Magnetic moments of Fe2CoBO5 (P-1)

The starting structure is that of Mg2B2O5 (P-1), with the B on one of its sites replaced by Co, and Mg replaced by Fe.

Method
VASP relaxed the atoms and the lattice in PBE+U, with PBE PAW potentials (B, O, Fe_pv, Co), a 520 eV cutoff, Gaussian smearing of 0.05 eV, U = 5.3 eV on Fe d, U = 3.32 eV on Co d and 7×4×2 k-points along the computed cell's own vectors. r2SCAN was run once at that geometry, with no U, from the same starting spins. The spins are collinear and spin–orbit coupling is left out, so no moment has an orbital part. An atom's moment is the part within a sphere round it, so the atoms' moments needn't add up to the cell's. In a test, such moments on V to Ni lay typically 0.2 to 0.4 μB from measured ordered moments. In a test, a search of spin orders like the one below ended with antiparallel spins for three in four known antiferromagnets, and with parallel ones for seven in eight ferromagnets.

Computing times, on virtual CPUs of a shared Intel Xeon server
Method | k-points | Work | Runs | Total CPU time
PBE+U (VASP) | 7×4×2 | 1 cell of 18 atoms, relaxed | 23 | 51 h
r2SCAN (VASP) | 7×4×2 | 1 cell of 18 atoms, fixed geometry | 1 | 1.9 h
A total includes any relaxation, mostly from another method's geometry, and further runs for band edges, spin states, other properties or references, whose cells and meshes can differ.

The PBE+U formation energy is against the pure elements, each relaxed by the same method but with no U on Fe or Co. It includes the fitted corrections of Wang et al. (2021) that the Materials Project uses: −0.687 eV for each O, −2.256 eV for each Fe and −1.638 eV for each Co. In a test on known compounds, such values lay typically 0.05 eV per atom from measured enthalpies, and over 0.18 in one case of ten. It doesn't show whether the crystal is stable against other compounds.

Structure
The crystal is triclinic, P-1 (No. 2), with a = 3.193 Å, b = 6.600 Å, c = 10.051 Å, α = 103.0°, β = 90.3°, γ = 99.8°. These and the sites are of the conventional cell, and the computed one has 18 atoms.

Element | Site | Position | Spin moment in PBE+U (μB) | Spin moment in r2SCAN (μB)
B | 2i | 0.1896, 0.1333, 0.3423 | 0.01 | 0.01
O | 2i | 0.7122, 0.0600, 0.6555 | 0.10 | 0.12
O | 2i | 0.2274, 0.3092, 0.4469 | 0.05 | 0.10
O | 2i | 0.0557, 0.1394, 0.2063 | 0.00 | −0.01
O | 2i | 0.4104, 0.7590, 0.0522 | 0.18 | 0.22
O | 2i | 0.2259, 0.4319, 0.7455 | 0.11 | 0.16
Fe | 2i | 0.0687, 0.2012, 0.8359 | 4.25 | 4.00
Fe | 2i | 0.2805, 0.6390, 0.4018 | 3.76 | 3.74
Co | 2i | 0.6193, 0.2882, 0.1430 | −2.61 | −2.51

Results
Property | Method and value
Net spin moment of the 18-atom cell | PBE+U gives 12.00 μB, r2SCAN gives 12.00 μB
Formation energy | PBE+U gives −1.866 eV/atom
Volume | PBE+U gives 11.29 Å³ per atom

In PBE+U the state given has antiparallel spins that don't cancel, and a gap at the computed k-points. Its spins started with sizes of 5 μB on Fe and 4 μB on Co. The crystal was first relaxed from a start with parallel spins, and two other patterns of signs were then tried at that geometry. The lower lay 58 meV per atom of Co or Fe below the first state, so it was relaxed in its turn and is the one given. The first had parallel spins, with a net moment of 24.00 μB for this cell. An order that wasn't tried may lie lower. The relaxation kept the symmetry of the atoms and their starting spins. Any distortions of under 0.02 Å were then averaged out.